Relaxed structures: In5GaAs2Sb4

In In5GaAs2Sb4, a fraction x of the As atoms was replaced by P. Every composition used one cell of 12 atoms with 2 of these sites, and the atoms and the lattice relaxed.

In5GaAs2Sb4 (Cm), relaxed in vdW-DF3-opt1 (Quantum ESPRESSO):
{"group": "Cm", "cell": {"a": 19.414, "b": 4.478, "c": 8.97, "beta": 103.3}, "sites": [["As", "2a", 0.2481, 0, 0.8825], ["As", "2a", 0.4199, 0.5, 0.1942], ["Ga", "2a", 0.4972, 0.5, 0.007], ["In", "2a", 0.168, 0.5, 0.3268], ["In", "2a", 0.1692, 0.5, 0.8423], ["In", "2a", 0.3289, 0, 0.6815], ["In", "2a", 0.3407, 0, 0.1537], ["In", "2a", 0.4949, 0.5, 0.4873], ["Sb", "2a", 0.0749, 0.5, 0.0393], ["Sb", "2a", 0.0843, 0.5, 0.5414], ["Sb", "2a", 0.2563, 0, 0.3719], ["Sb", "2a", 0.4175, 0.5, 0.7221]]}

In5GaAs2Sb4 (Cm), relaxed in r2SCAN+D3(BJ) (our DFT code):
{"group": "Cm", "cell": {"a": 19.374, "b": 4.46, "c": 8.935, "beta": 103.26}, "sites": [["As", "2a", 0.08, 0, 0.8062], ["As", "2a", 0.2518, 0.5, 0.1171], ["Ga", "2a", 0.003, 0, 0.993], ["In", "2a", 0.0053, 0, 0.5131], ["In", "2a", 0.159, 0.5, 0.8466], ["In", "2a", 0.1714, 0.5, 0.3184], ["In", "2a", 0.3305, 0, 0.1573], ["In", "2a", 0.3321, 0, 0.6731], ["Sb", "2a", 0.0826, 0, 0.2777], ["Sb", "2a", 0.2436, 0.5, 0.6284], ["Sb", "2a", 0.4157, 0, 0.4583], ["Sb", "2a", 0.4252, 0, 0.9608]]}

In5GaAs2Sb4 (Cm), relaxed in HISS+SOC (our DFT code):
{"group": "Cm", "cell": {"a": 19.336, "b": 4.446, "c": 8.887, "beta": 103.23}, "sites": [["As", "2a", 0.0803, 0, 0.8056], ["As", "2a", 0.2516, 0.5, 0.1179], ["Ga", "2a", 0.0027, 0, 0.993], ["In", "2a", 0.0049, 0, 0.5123], ["In", "2a", 0.1595, 0.5, 0.846], ["In", "2a", 0.1708, 0.5, 0.319], ["In", "2a", 0.3306, 0, 0.1579], ["In", "2a", 0.3319, 0, 0.6727], ["Sb", "2a", 0.0828, 0, 0.278], ["Sb", "2a", 0.2442, 0.5, 0.6284], ["Sb", "2a", 0.416, 0, 0.4588], ["Sb", "2a", 0.4248, 0, 0.9604]]}

In5GaAs2Sb4 (Cm), relaxed in optB88-vdW (CP2K):
{"group": "Cm", "cell": {"a": 19.782, "b": 4.568, "c": 9.147, "beta": 103.3}, "sites": [["As", "2a", 0.0806, 0, 0.806], ["As", "2a", 0.2521, 0.5, 0.1188], ["Ga", "2a", 0.0023, 0, 0.9909], ["In", "2a", 0.0056, 0, 0.513], ["In", "2a", 0.1597, 0.5, 0.8477], ["In", "2a", 0.1707, 0.5, 0.3182], ["In", "2a", 0.3309, 0, 0.159], ["In", "2a", 0.3316, 0, 0.6724], ["Sb", "2a", 0.0824, 0, 0.2765], ["Sb", "2a", 0.2435, 0.5, 0.6279], ["Sb", "2a", 0.4162, 0, 0.4597], ["Sb", "2a", 0.4244, 0, 0.9599]]}

In5GaAsPSb4 (Cm), relaxed in vdW-DF3-opt1 (Quantum ESPRESSO):
{"group": "Cm", "cell": {"a": 19.297, "b": 4.45, "c": 8.924, "beta": 103.32}, "sites": [["As", "2a", 0.4195, 0.5, 0.1914], ["Ga", "2a", 0.498, 0.5, 0.0052], ["In", "2a", 0.1677, 0.5, 0.3279], ["In", "2a", 0.1733, 0.5, 0.8447], ["In", "2a", 0.3266, 0, 0.6863], ["In", "2a", 0.339, 0, 0.1475], ["In", "2a", 0.4938, 0.5, 0.487], ["P", "2a", 0.2482, 0, 0.8828], ["Sb", "2a", 0.0764, 0.5, 0.0378], ["Sb", "2a", 0.0846, 0.5, 0.5445], ["Sb", "2a", 0.2568, 0, 0.3726], ["Sb", "2a", 0.4161, 0.5, 0.7224]]}

In5GaAsPSb4 (Cm), relaxed in r2SCAN+D3(BJ) (our DFT code):
{"group": "Cm", "cell": {"a": 19.263, "b": 4.433, "c": 8.893, "beta": 103.29}, "sites": [["As", "2a", 0.4196, 0.5, 0.1913], ["Ga", "2a", 0.4978, 0.5, 0.0055], ["In", "2a", 0.1676, 0.5, 0.3278], ["In", "2a", 0.1734, 0.5, 0.8449], ["In", "2a", 0.3265, 0, 0.6861], ["In", "2a", 0.3393, 0, 0.1475], ["In", "2a", 0.4938, 0.5, 0.4867], ["P", "2a", 0.2483, 0, 0.8831], ["Sb", "2a", 0.0762, 0.5, 0.0377], ["Sb", "2a", 0.0846, 0.5, 0.5446], ["Sb", "2a", 0.2568, 0, 0.3722], ["Sb", "2a", 0.4161, 0.5, 0.7227]]}

In5GaAsPSb4 (Cm), relaxed in HSE06 (our DFT code):
{"group": "Cm", "cell": {"a": 19.344, "b": 4.454, "c": 8.908, "beta": 103.26}, "sites": [["As", "2a", 0.4193, 0.5, 0.192], ["Ga", "2a", 0.4979, 0.5, 0.0054], ["In", "2a", 0.1679, 0.5, 0.328], ["In", "2a", 0.1732, 0.5, 0.8444], ["In", "2a", 0.3271, 0, 0.6856], ["In", "2a", 0.3388, 0, 0.148], ["In", "2a", 0.4943, 0.5, 0.4877], ["P", "2a", 0.2485, 0, 0.8824], ["Sb", "2a", 0.0765, 0.5, 0.0381], ["Sb", "2a", 0.0844, 0.5, 0.544], ["Sb", "2a", 0.2561, 0, 0.3722], ["Sb", "2a", 0.4159, 0.5, 0.7223]]}

In5GaAsPSb4 (Cm), relaxed in HISS+SOC (our DFT code):
{"group": "Cm", "cell": {"a": 19.236, "b": 4.417, "c": 8.847, "beta": 103.26}, "sites": [["As", "2a", 0.0806, 0, 0.8079], ["Ga", "2a", 0.0021, 0, 0.9944], ["In", "2a", 0.0058, 0, 0.5123], ["In", "2a", 0.1611, 0.5, 0.8518], ["In", "2a", 0.1731, 0.5, 0.3147], ["In", "2a", 0.3265, 0, 0.1556], ["In", "2a", 0.3324, 0, 0.672], ["P", "2a", 0.2513, 0.5, 0.1175], ["Sb", "2a", 0.0841, 0, 0.2776], ["Sb", "2a", 0.244, 0.5, 0.6281], ["Sb", "2a", 0.4156, 0, 0.4557], ["Sb", "2a", 0.4235, 0, 0.9623]]}

In5GaAsPSb4 (Cm), relaxed in optB88-vdW (CP2K):
{"group": "Cm", "cell": {"a": 19.661, "b": 4.538, "c": 9.099, "beta": 103.34}, "sites": [["As", "2a", 0.0809, 0, 0.8087], ["Ga", "2a", 0.0016, 0, 0.9929], ["In", "2a", 0.0065, 0, 0.5131], ["In", "2a", 0.1614, 0.5, 0.8535], ["In", "2a", 0.1732, 0.5, 0.3137], ["In", "2a", 0.3267, 0, 0.1562], ["In", "2a", 0.3321, 0, 0.6718], ["P", "2a", 0.2518, 0.5, 0.1181], ["Sb", "2a", 0.0839, 0, 0.2764], ["Sb", "2a", 0.2433, 0.5, 0.6275], ["Sb", "2a", 0.4157, 0, 0.4565], ["Sb", "2a", 0.4231, 0, 0.9616]]}

In5GaP2Sb4 (Cm), relaxed in r2SCAN+D3(BJ) (our DFT code):
{"group": "Cm", "cell": {"a": 19.15, "b": 4.408, "c": 8.841, "beta": 103.25}, "sites": [["Ga", "2a", 0.0045, 0, 0.9895], ["In", "2a", 0.0077, 0, 0.5208], ["In", "2a", 0.1572, 0.5, 0.8513], ["In", "2a", 0.1737, 0.5, 0.3133], ["In", "2a", 0.3275, 0, 0.1538], ["In", "2a", 0.3314, 0, 0.6731], ["P", "2a", 0.0807, 0, 0.8099], ["P", "2a", 0.2514, 0.5, 0.1142], ["Sb", "2a", 0.0834, 0, 0.2775], ["Sb", "2a", 0.2415, 0.5, 0.6288], ["Sb", "2a", 0.4157, 0, 0.4572], ["Sb", "2a", 0.4255, 0, 0.9607]]}

In5GaP2Sb4 (Cm), relaxed in HSE06 (our DFT code):
{"group": "Cm", "cell": {"a": 19.23, "b": 4.428, "c": 8.856, "beta": 103.24}, "sites": [["Ga", "2a", 0.0044, 0, 0.9895], ["In", "2a", 0.0072, 0, 0.5198], ["In", "2a", 0.1577, 0.5, 0.8506], ["In", "2a", 0.1731, 0.5, 0.3138], ["In", "2a", 0.3276, 0, 0.1543], ["In", "2a", 0.3311, 0, 0.6729], ["P", "2a", 0.0809, 0, 0.8091], ["P", "2a", 0.2512, 0.5, 0.1149], ["Sb", "2a", 0.0837, 0, 0.2779], ["Sb", "2a", 0.2422, 0.5, 0.6288], ["Sb", "2a", 0.4159, 0, 0.458], ["Sb", "2a", 0.4252, 0, 0.9604]]}
